Relaxed structures: C2Si3

The amount of B in C2Si3 was varied, by putting it in place of one Si atom (site 2 of 6) in cells of 40, 20 and 10 atoms. In each cell the atoms and the lattice relaxed.

B substituting for Si (site 2 of 6) in C2Si3 (Cm), 4.17% B, relaxed in PBEsol:
40
Lattice="-1.2336 -6.2453 4.4356 1.2214 -6.2296 -4.4169 8.4736 1.5676 -0.0194" pbc="T T T"
C 5.876 -4.661 -3.007
Si 4.045 -7.795 -2.294
Si 8.888 -7.584 -2.278
Si 8.904 -4.858 -2.283
Si 4.094 -4.665 -2.274
Si 8.848 -1.546 -2.124
C 6.979 -7.764 -1.916
C 7.005 -4.689 -1.912
C 6.968 -1.534 -1.839
C 3.734 -9.349 -1.222
C 3.744 -6.23 -1.226
C 3.722 -3.109 -1.219
Si 6.904 -9.312 -0.798
Si 6.879 -6.227 -0.794
Si 6.916 -3.138 -0.805
Si 7.006 0.011 -0.645
Si 1.999 -9.347 -0.475
Si 2.007 -6.249 -0.477
Si 1.993 -3.096 -0.423
Si 4.855 -9.336 0.334
Si 4.846 -6.232 0.349
Si 4.854 -3.135 0.324
Si 4.867 0.003 0.311
C 1.804 -10.904 0.601
C 1.83 -7.798 0.61
C 1.811 -4.69 0.595
C 1.652 -1.558 0.635
B -0.002 -1.561 0.81
Si -0.033 -10.927 0.897
Si -0.018 -7.801 0.861
Si -0.027 -4.67 0.895
C 4.627 -1.558 1.397
C 4.649 -7.782 1.464
C 4.649 -4.684 1.463
Si 2.867 -7.798 2.173
Si 2.862 -4.691 2.161
Si 7.618 -4.674 2.308
C 5.737 -4.691 2.594
C 2.5 -6.246 3.212
Si 0.768 -6.271 4.006

B substituting for Si (site 2 of 6) in C2Si3 (Cm), 8.33% B, relaxed in PBEsol:
20
Lattice="-1.2219 -3.092 4.4153 1.2223 -3.0923 -4.4154 8.3935 1.5454 -0.0284" pbc="T T T"
C 5.849 -1.55 -2.976
Si 8.825 -1.756 -2.261
Si 4.074 -1.547 -2.257
C 6.966 -1.553 -1.877
C 3.691 -3.09 -1.22
Si 6.822 -3.093 -0.778
Si 6.986 0 -0.717
Si 1.958 -3.09 -0.463
Si 1.967 -0.002 -0.466
Si 4.796 -3.094 0.335
Si 4.852 0.002 0.308
C 1.805 -4.639 0.612
C 1.62 -1.545 0.591
B -0.003 -1.543 0.775
Si -0.017 -4.641 0.909
C 4.582 -1.543 1.42
Si 2.776 -1.544 2.116
Si 7.586 -1.341 2.149
C 5.709 -1.54 2.529
C 2.485 -3.093 3.195

B substituting for Si (site 2 of 6) in C2Si3 (Cm), 16.7% B, relaxed in PBEsol:
10
Lattice="0 -3.0626 0 -1.1834 0 4.3536 -8.2402 1.5313 -0.0029" pbc="T T T"
Si -3.486 -1.531 0.337
C -6.655 0 0.625
B -8.241 0 0.809
C -3.705 0 1.441
Si -0.738 0 2.041
Si -5.504 0 2.123
C -2.577 0 2.521
C -5.805 -1.531 3.185
Si -2.55 -1.531 3.682
Si -7.559 -1.531 3.9
